Computed properties of In4Al4SbAs7 (R3m)

This crystal was derived from In4Al4PAs7 (R3m; itself made from InAs by substitution) by replacing P by Sb.

The geometry is from r2SCAN (our DFT code, 500 eV cutoff) under symmetry constraints. Values from the hybrid HSE06 (our DFT code) and PBEsol (our DFT code) follow a separate relaxation.

Computing times, on virtual CPUs of a shared AMD EPYC server
Method | k-points | One run
r2SCAN (our DFT code) | 7×7×7 | 2.8 min on 4 CPUs
PBEsol (our DFT code) | 7×7×7 | 3.3 min on 1 CPU
r2SCAN+rVV10 (VASP) | 7×7×7 | not given
rMGGAC (VASP) | 7×7×7 | not given
HSE06 (our DFT code) | 4×4×4 | 2.1 min on 6 CPUs
HISS+SOC (our DFT code) | 4×4×4 | 8.9 min on 16 CPUs
One run is the wall time to compute the 16-atom cell from scratch, at fixed geometry with those k-points, plus any analysis of its bands, orbitals and charges, which differs between methods. Semilocal runs correct the energies, forces and stresses of HSE06 (our DFT code) and HISS+SOC (our DFT code) for a coarse k-mesh, and a single run's time leaves them out.

Spin-orbit coupling is left out of the properties listed below, though the crystal holds Sb. The HSE06 k-mesh is coarse, which can put its gap about 0.1 eV off. A review of the runs doubts the band gap from rMGGAC (VASP), as the run may have ended in a false, metastable or unconverged electronic or spin state.

Band gap (eV): r2SCAN gives 0.00, HSE06 gives 0.26, PBEsol gives 0.00
Formation energy (eV/atom): r2SCAN gives −0.432, HSE06 gives −0.418, PBEsol gives −0.248
Volume per atom (Å³): r2SCAN gives 26.35, HSE06 gives 26.35, PBEsol gives 26.15
Highest TO phonon at Γ (cm⁻¹): r2SCAN gives 372, PBEsol gives 359

It has no band gap in r2SCAN. rMGGAC in the program VASP disagrees on the band gap, giving 0.65 eV. The tight-binding model GFN1-xTB has no result, as it failed a test of convergence.

At 0 K, r2SCAN finds no imaginary vibration at the zone centre.

Trigonal, R3m (No. 160, hexagonal axes), with a = 4.200 Å, c = 82.794 Å
Al 3a (0, 0, 0.6578), 3a (0, 0, 0.9092), 3a (0, 0, 0.1552), 3a (0, 0, 0.0299)
Sb 3a (0, 0, 0.8772)
As 3a (0, 0, 0.0001), 3a (0, 0, 0.6282), 3a (0, 0, 0.2513), 3a (0, 0, 0.4972), 3a (0, 0, 0.1256), 3a (0, 0, 0.7490), 3a (0, 0, 0.3721)
In 3a (0, 0, 0.2834), 3a (0, 0, 0.5290), 3a (0, 0, 0.7807), 3a (0, 0, 0.4041)